Cd3Zn3SSe5 (Cm)

The starting structure is that of CdSe (P6_3mc), with 1/2 of the Cd replaced by Zn and 1/6 of the Se replaced by S in one ordered arrangement.

Method
VASP relaxed the cell in HSE06, with PBE PAW potentials (S, Zn, Se, Cd), a 450 eV cutoff, Gaussian smearing of 0.02 eV, 25% exact exchange screened at 0.2 1/Å, and energies, forces and stresses corrected to twice the k-points along each axis by r2SCAN's change. A copy was also relaxed with r2SCAN (VASP) and the machine-learned potential MACE-MPA-0.

Computing times, on virtual CPUs of a shared Intel Xeon server
Method | k-points | One run
HSE06 (VASP) | 3×2×3 | 6.7 min on 16 CPUs
r2SCAN (VASP) | 7×4×7 | 3.9 min on 16 CPUs
TM (VASP) | 7×4×7 | 6.5 min on 8 CPUs
B3LYP (VASP) | 4×2×4 | 11 min on 16 CPUs
G0W0@r2SCAN (VASP) | 3×2×3 | 29 min on 16 CPUs
MACE-MPA-0 | n/a | under 1 s on 1 CPU
One run is the wall time to compute the 12-atom cell from scratch, at fixed geometry with those k-points, plus any analysis of its bands, orbitals and charges, which differs between methods. Semilocal runs correct the energies, forces and stresses of HSE06 (VASP) for a coarse k-mesh, and a single run's time leaves them out.

The formation energy's elemental references include the S8 molecule. The HSE06 k-mesh is coarse, which can put its gap about 0.1 eV off.

Structure
data_Cd3Zn3SSe5
_symmetry_space_group_name_H-M 'Cm'
_symmetry_Int_Tables_number 8
_cell_length_a 21.707
_cell_length_b 4.14
_cell_length_c 6.783
_cell_angle_alpha 90
_cell_angle_beta 90.01
_cell_angle_gamma 90
loop_
_atom_site_label
_atom_site_fract_x
_atom_site_fract_y
_atom_site_fract_z
S1 0.7786 0 0.888
Zn1 0.4495 0 0.4955
Zn2 0.1063 0 0.4977
Zn3 0.5556 0 0.9958
Se1 0.4506 0 0.86
Se2 0.8948 0 0.3901
Se3 0.2147 0 0.3869
Se4 0.1051 0 0.8653
Se5 0.5561 0 0.3651
Cd1 0.8902 0 0
Cd2 0.7784 0 0.5138
Cd3 0.2201 0 0.9969

Properties
Property | HSE06 | r2SCAN | MACE-MPA-0
Band gap (eV) | 1.96 | 1.44 | n/a
Formation energy (eV/atom) | −0.798 | −0.793 | −0.674
Volume per atom (Å³) | 25.40 | 25.14 | 26.25
Bulk modulus (GPa) | n/a | n/a | 49

In HSE06 the gap is direct; the valence edge is mainly Se p; the conduction edge is mainly Se s, Zn s and Cd s. PBEsol in the program GPAW disagrees on the band gap, giving 0.87 eV.

Stability
At 0 K, MACE-MPA-0 finds no imaginary vibration in a supercell of 48 atoms.